Relaxed structures: HfPtSi

In HfPtSi, one Hf atom in 8 was replaced by Ag or Bi. All runs used one cell of 24 atoms, in which the atoms and the lattice relaxed.

HfPtSi (Pnma), relaxed in optPBE-vdW (VASP):
{"group": "Pnma", "cell": {"a": 6.619, "b": 3.915, "c": 7.602}, "sites": [["Hf", "4c", 0.0258, 0.25, 0.1771], ["Pt", "4c", 0.1466, 0.25, 0.566], ["Si", "4c", 0.2402, 0.75, 0.3777]]}

HfPtSi (Pnma), relaxed in r2SCAN+D3(BJ) (our DFT code):
{"group": "Pnma", "cell": {"a": 6.54, "b": 3.862, "c": 7.499}, "sites": [["Hf", "4c", 0.0252, 0.75, 0.1763], ["Pt", "4c", 0.1453, 0.75, 0.5653], ["Si", "4c", 0.2385, 0.25, 0.3772]]}

Ag substituting for Hf in HfPtSi (Pnma), 1 in 8, relaxed in r2SCAN (our DFT code):
24
Lattice="-6.5281 3.929 0.0119 6.5281 3.929 -0.0119 0.0137 3.929 -7.5016" pbc="T T T"
Pt -2.27 8.84 -6.976
Pt 4.274 8.84 -7.005
Si 1.742 4.911 -6.588
Si 1.759 8.84 -6.587
Hf -0.143 6.865 -6.171
Hf -0.143 10.815 -6.171
Hf -3.414 6.852 -5.062
Hf 3.114 6.9 -5.074
Si -1.53 4.911 -4.663
Si -1.502 8.84 -4.632
Pt 0.935 8.84 -4.278
Pt 1.086 4.911 -4.222
Pt -0.972 2.982 -3.253
Pt -0.972 6.841 -3.253
Si 1.535 2.921 -2.836
Si 1.535 6.902 -2.836
Ag 3.434 4.911 -2.52
Hf -3.113 4.911 -2.423
Hf 0.121 0.982 -1.341
Hf 0.18 4.911 -1.325
Si -1.757 2.955 -0.909
Si -1.757 6.868 -0.909
Pt 2.275 2.895 -0.5
Pt -4.253 2.998 -0.488

Ag substituting for Hf in HfPtSi (Pnma), 1 in 8, relaxed in PBEsol (our DFT code):
24
Lattice="-6.4826 3.9108 0.0128 6.4826 3.9108 -0.0128 0.0147 3.9108 -7.4753" pbc="T T T"
Pt -2.256 8.799 -6.965
Pt 4.237 8.799 -6.992
Si 1.725 4.888 -6.558
Si 1.745 8.799 -6.555
Hf -0.148 6.838 -6.15
Hf -0.148 10.761 -6.15
Hf 3.091 6.865 -5.055
Hf -3.392 6.823 -5.042
Si -1.518 4.888 -4.656
Si -1.502 8.799 -4.618
Pt 0.928 8.799 -4.25
Pt 1.068 4.888 -4.198
Pt -0.959 2.966 -3.251
Pt -0.959 6.811 -3.251
Si 1.535 2.91 -2.82
Si 1.535 6.867 -2.82
Ag 3.412 4.888 -2.504
Hf -3.082 4.888 -2.416
Hf 0.126 0.978 -1.338
Hf 0.183 4.888 -1.32
Si -1.744 2.937 -0.915
Si -1.744 6.84 -0.915
Pt 2.262 2.884 -0.489
Pt -4.221 2.982 -0.476

Ag substituting for Hf in HfPtSi (Pnma), 1 in 8, relaxed in optPBE-vdW (VASP):
24
Lattice="-6.5728 3.9669 0.0119 6.5728 3.9669 -0.0119 0.0137 3.9669 -7.5779" pbc="T T T"
Pt 4.311 8.925 -7.072
Pt -2.271 8.925 -7.042
Si 1.742 4.959 -6.659
Si 1.763 8.925 -6.659
Hf -0.148 6.929 -6.23
Hf -0.148 10.922 -6.23
Hf -3.44 6.922 -5.116
Hf 3.133 6.962 -5.128
Si -1.552 4.959 -4.71
Si -1.52 8.925 -4.676
Pt 1.11 4.959 -4.272
Pt 0.949 8.925 -4.332
Pt -0.99 3.013 -3.283
Pt -0.99 6.905 -3.283
Si 1.551 2.945 -2.87
Si 1.551 6.972 -2.87
Ag 3.462 4.959 -2.522
Hf -3.13 4.959 -2.446
Hf 0.121 0.992 -1.36
Hf 0.192 4.959 -1.345
Si -1.757 2.988 -0.913
Si -1.757 6.93 -0.913
Pt 2.278 2.919 -0.508
Pt -4.295 3.031 -0.496

Ag substituting for Hf in HfPtSi (Pnma), 1 in 8, relaxed in r2SCAN+D3(BJ) (our DFT code):
24
Lattice="-6.4952 3.9083 0.0118 6.4952 3.9083 -0.0118 0.0135 3.9083 -7.4726" pbc="T T T"
Pt -2.26 8.794 -6.953
Pt 4.25 8.794 -6.982
Si 1.731 4.885 -6.56
Si 1.749 8.794 -6.558
Hf -0.145 6.831 -6.149
Hf -0.145 10.757 -6.149
Hf 3.097 6.863 -5.052
Hf -3.398 6.817 -5.041
Si -1.522 4.885 -4.649
Si -1.499 8.794 -4.616
Pt 0.93 8.794 -4.257
Pt 1.074 4.885 -4.204
Pt -0.965 2.965 -3.242
Pt -0.965 6.806 -3.242
Si 1.531 2.907 -2.822
Si 1.531 6.864 -2.822
Ag 3.416 4.885 -2.508
Hf -3.094 4.885 -2.416
Hf 0.124 0.977 -1.335
Hf 0.18 4.885 -1.318
Si -1.747 2.938 -0.909
Si -1.747 6.833 -0.909
Pt 2.265 2.883 -0.496
Pt -4.23 2.98 -0.484

Ag substituting for Hf in HfPtSi (Pnma), 1 in 8, relaxed in HSE06 (our DFT code):
24
Lattice="-6.5298 3.9293 0.0166 6.5298 3.9293 -0.0166 0.0191 3.9293 -7.4922" pbc="T T T"
Pt -2.273 8.841 -6.973
Pt 4.267 8.841 -7
Si 1.737 4.912 -6.583
Si 1.755 8.841 -6.579
Hf -0.14 6.862 -6.163
Hf -0.14 10.819 -6.163
Hf -3.413 6.858 -5.056
Hf 3.117 6.895 -5.072
Si -1.541 4.912 -4.654
Si -1.496 8.841 -4.623
Pt 0.928 8.841 -4.271
Pt 1.097 4.912 -4.212
Pt -0.958 2.985 -3.26
Pt -0.958 6.838 -3.26
Si 1.541 2.92 -2.829
Si 1.541 6.903 -2.829
Ag 3.44 4.912 -2.5
Hf -3.113 4.912 -2.412
Hf 0.121 0.982 -1.344
Hf 0.181 4.912 -1.332
Si -1.753 2.953 -0.91
Si -1.753 6.87 -0.91
Pt 2.287 2.896 -0.493
Pt -4.243 2.998 -0.477

Bi substituting for Hf in HfPtSi (Pnma), 1 in 8, relaxed in r2SCAN (our DFT code):
24
Lattice="-6.6048 3.9457 -0.01 6.6048 3.9457 0.01 -0.0116 3.9457 -7.5706" pbc="T T T"
Pt -2.362 8.878 -7.091
Pt 4.324 8.878 -6.992
Si 1.739 8.878 -6.669
Si 1.737 4.932 -6.61
Hf -0.143 6.873 -6.212
Hf -0.143 10.883 -6.212
Hf -3.472 6.858 -5.162
Hf 3.133 6.952 -5.152
Si -1.503 8.878 -4.845
Si -1.568 4.932 -4.67
Pt 0.984 4.932 -4.265
Pt 0.907 8.878 -4.32
Pt -0.976 2.994 -3.262
Pt -0.976 6.87 -3.262
Si 1.503 2.886 -2.873
Si 1.503 6.978 -2.873
Bi 3.484 4.932 -2.574
Hf -3.175 4.932 -2.45
Hf 0.144 0.986 -1.299
Hf 0.157 4.932 -1.325
Si -1.719 2.993 -0.859
Si -1.719 6.871 -0.859
Pt 2.304 2.893 -0.5
Pt -4.301 3.026 -0.51

Bi substituting for Hf in HfPtSi (Pnma), 1 in 8, relaxed in PBEsol (our DFT code):
24
Lattice="-6.5619 3.9264 -0.0108 6.5619 3.9264 0.0108 -0.0124 3.9264 -7.543" pbc="T T T"
Pt -2.346 8.834 -7.073
Pt 4.283 8.834 -6.978
Si 1.723 4.908 -6.582
Si 1.723 8.834 -6.642
Hf -0.149 6.84 -6.191
Hf -0.149 10.829 -6.191
Hf -3.454 6.831 -5.14
Hf 3.108 6.911 -5.129
Si -1.498 8.834 -4.826
Si -1.562 4.908 -4.663
Pt 0.905 8.834 -4.301
Pt 0.971 4.908 -4.24
Pt -0.972 2.974 -3.265
Pt -0.972 6.841 -3.265
Si 1.495 2.871 -2.857
Si 1.495 6.945 -2.857
Bi 3.466 4.908 -2.536
Hf -3.149 4.908 -2.442
Hf 0.149 0.982 -1.296
Hf 0.16 4.908 -1.326
Si -1.703 2.978 -0.863
Si -1.703 6.838 -0.863
Pt 2.296 2.884 -0.489
Pt -4.266 3.006 -0.499

Bi substituting for Hf in HfPtSi (Pnma), 1 in 8, relaxed in optPBE-vdW (VASP):
24
Lattice="-6.6539 3.983 -0.0118 6.6539 3.983 0.0118 -0.0136 3.983 -7.6476" pbc="T T T"
Pt -2.372 8.962 -7.168
Pt 4.374 8.962 -7.058
Si 1.742 4.979 -6.677
Si 1.743 8.962 -6.744
Hf -0.147 6.935 -6.269
Hf -0.147 10.988 -6.269
Hf -3.502 6.923 -5.221
Hf 3.152 7.017 -5.209
Si -1.527 8.962 -4.896
Si -1.593 4.979 -4.713
Pt 0.918 8.962 -4.38
Pt 1.01 4.979 -4.31
Pt -0.998 3.026 -3.287
Pt -0.998 6.932 -3.287
Si 1.515 2.905 -2.91
Si 1.515 7.053 -2.91
Bi 3.509 4.979 -2.572
Hf -3.199 4.979 -2.473
Hf 0.148 0.996 -1.312
Hf 0.165 4.979 -1.344
Si -1.714 3.024 -0.862
Si -1.714 6.933 -0.862
Pt 2.305 2.917 -0.512
Pt -4.348 3.057 -0.523

Bi substituting for Hf in HfPtSi (Pnma), 1 in 8, relaxed in r2SCAN+D3(BJ) (our DFT code):
24
Lattice="-6.5714 3.9245 -0.0097 6.5714 3.9245 0.0097 -0.0112 3.9245 -7.541" pbc="T T T"
Pt -2.349 8.83 -7.065
Pt 4.295 8.83 -6.97
Si 1.727 4.906 -6.583
Si 1.728 8.83 -6.64
Hf -0.145 6.837 -6.19
Hf -0.145 10.823 -6.19
Hf -3.456 6.824 -5.138
Hf 3.115 6.912 -5.129
Si -1.497 8.83 -4.825
Si -1.562 4.906 -4.658
Pt 0.904 8.83 -4.3
Pt 0.977 4.906 -4.246
Pt -0.972 2.977 -3.253
Pt -0.972 6.834 -3.253
Si 1.498 2.872 -2.858
Si 1.498 6.94 -2.858
Bi 3.468 4.906 -2.561
Hf -3.155 4.906 -2.442
Hf 0.146 0.981 -1.293
Hf 0.159 4.906 -1.319
Si -1.708 2.976 -0.859
Si -1.708 6.835 -0.859
Pt 2.296 2.881 -0.496
Pt -4.276 3.006 -0.506

Bi substituting for Hf in HfPtSi (Pnma), 1 in 8, relaxed in HSE06 (our DFT code):
24
Lattice="-6.607 3.9378 -0.0123 6.607 3.9378 0.0123 -0.0142 3.9378 -7.5661" pbc="T T T"
Pt -2.37 8.86 -7.107
Pt 4.308 8.86 -7.006
Si 1.728 8.86 -6.655
Si 1.727 4.922 -6.603
Hf -0.152 6.862 -6.204
Hf -0.152 10.858 -6.204
Hf -3.473 6.851 -5.157
Hf 3.134 6.931 -5.145
Si -1.517 8.86 -4.845
Si -1.579 4.922 -4.68
Pt 0.976 4.922 -4.254
Pt 0.897 8.86 -4.306
Pt -0.971 2.991 -3.266
Pt -0.971 6.854 -3.266
Si 1.513 2.886 -2.871
Si 1.513 6.958 -2.871
Bi 3.497 4.922 -2.56
Hf -3.174 4.922 -2.453
Hf 0.151 0.984 -1.302
Hf 0.166 4.922 -1.332
Si -1.716 2.984 -0.86
Si -1.716 6.861 -0.86
Pt 2.309 2.89 -0.487
Pt -4.298 3.017 -0.5
